Relaxed structures: PdSeS

In PdSeS, one Se atom in 8 was replaced by Sb or Te. All runs used one cell of 24 atoms, in which the atoms and the lattice relaxed.

PdSeS (Pca21), relaxed in PBEsol (VASP) (doubtful):
{"group": "Pca2_1", "cell": {"a": 5.599, "b": 7.542, "c": 5.699}, "sites": [["Pd", "4a", 0.0057, 0.7311, 0.0033], ["S", "4a", 0.1125, 0.6516, 0.3826], ["Se", "4a", 0.1065, 0.1685, 0.1141]]}

Sb substituting for Se in PdSeS (Pca21), 1 in 8, relaxed in PBEsol (VASP):
24
Lattice="-5.7473 -0.0051 -5.8092 5.7271 -0.0031 -5.7896 5.7316 -6.8415 0.0131" pbc="T T T"
Se 3.499 -5.751 -9.352
Se 0.598 -1.134 -9.349
Pd 5.759 -4.986 -8.707
Pd 2.878 -1.798 -8.711
S -0.596 -2.534 -8.08
S 2.207 -4.478 -8.029
S 5.015 -2.442 -7.958
Se 5.108 -5.77 -6.46
Se -3.503 -1.115 -6.463
Se 2.237 -1.077 -6.453
Pd -0.047 -1.817 -5.877
Pd 2.812 -5.06 -5.82
Pd 8.551 -5.002 -5.799
Pd 5.684 -1.837 -5.781
S 0.635 -4.417 -5.134
S 6.351 -4.438 -5.14
S -2.206 -2.385 -5.112
S 3.48 -2.384 -5.101
Se 3.435 -5.762 -3.539
Sb 0.618 -0.901 -3.55
Pd 5.759 -5.102 -2.909
Pd 2.949 -1.839 -2.885
S 2.207 -4.401 -2.219
Se 5.105 -5.766 -0.6

Te substituting for Se in PdSeS (Pca21), 1 in 8, relaxed in PBEsol (VASP):
24
Lattice="-5.6236 0.05 -5.7311 5.6128 -0.0389 -5.719 5.6983 -7.6397 0.0195" pbc="T T T"
Se 3.435 -6.285 -9.245
Se 0.666 -1.338 -9.243
Pd 5.663 -5.529 -8.591
Pd 2.877 -2.151 -8.597
S 2.192 -4.962 -7.904
S 4.999 -2.771 -7.863
S -0.565 -2.696 -7.941
Se 5.027 -6.315 -6.378
Se -3.353 -1.306 -6.357
Se 2.273 -1.322 -6.402
Pd 0.026 -2.058 -5.784
Pd 8.416 -5.553 -5.728
Pd 2.797 -5.538 -5.735
Pd 5.637 -2.16 -5.713
S -2.106 -2.667 -5.054
S 6.268 -4.988 -5.038
S 0.663 -4.924 -5.047
S 3.475 -2.658 -5.025
Se 3.408 -6.296 -3.508
Te 0.617 -1.115 -3.488
Pd 5.672 -5.607 -2.868
Pd 2.933 -2.054 -2.858
S 2.201 -4.931 -2.177
Se 5.03 -6.318 -0.626
